Co7Pd2 (P-62m)

Co7Pd2 was built from Ni7Cu2 (P-62m) by replacing Cu by Pd, then replacing Ni by Co.

How was it computed?
Structure relaxed by PBEsol in our DFT code. Also run on that structure: MGGAC (VASP). Relaxed separately: the machine-learned potential PET-OMat-S.

Computing times, on virtual CPUs of a shared AMD EPYC server
Method | k-points | One run
PBEsol (our DFT code) | 5×5×12 | 70 s on 1 CPU
MGGAC (VASP) | 5×5×12 | not given
r2SCAN (our DFT code) | 5×5×12 | 73 s on 1 CPU
PET-OMat-S | n/a | under 1 s on 1 CPU
One run is the wall time to compute the 9-atom cell from scratch, at fixed geometry with those k-points, plus any analysis of its bands, orbitals and charges, which differs between methods.

MGGAC is a meta-GGA whose exchange comes from a model hole and depends on the kinetic energy density alone. Bulk Co7Pd2 was computed with parallel spins. At its relaxed geometry under PBEsol, the lower of two antiparallel starts ends about 60 meV per magnetic atom higher, and no other order was tried.

What does the calculation predict?
Formation energy (eV/atom): PBEsol gives 0.135, PET-OMat-S gives 0.109
Spin moment per atom (μB): PBEsol gives 1.39, MGGAC gives 1.53
Volume per atom (Å³): PBEsol gives 11.63, PET-OMat-S gives 12.12
Bulk modulus (GPa): PBEsol gives 218, PET-OMat-S gives 167

It has no band gap in PBEsol, and the states at the Fermi level are mainly Co d.

What is known of its stability?
At 0 K, PBEsol finds no imaginary vibration at the zone centre, though r2SCAN in our DFT code finds it unstable, with imaginary vibration at the zone centre (down to 108i cm⁻¹). In PBEsol it is unstable against its elements.

Where are the atoms?
data_Co7Pd2
_symmetry_space_group_name_H-M 'P-62m'
_symmetry_Int_Tables_number 189
_cell_length_a 6.913
_cell_length_b 6.913
_cell_length_c 2.529
_cell_angle_alpha 90
_cell_angle_beta 90
_cell_angle_gamma 120
loop_
_atom_site_label
_atom_site_fract_x
_atom_site_fract_y
_atom_site_fract_z
Co1 0 0 0
Co2 0 0.3441 0
Co3 0 0.7094 0.5
Pd1 0.3333 0.6667 0.5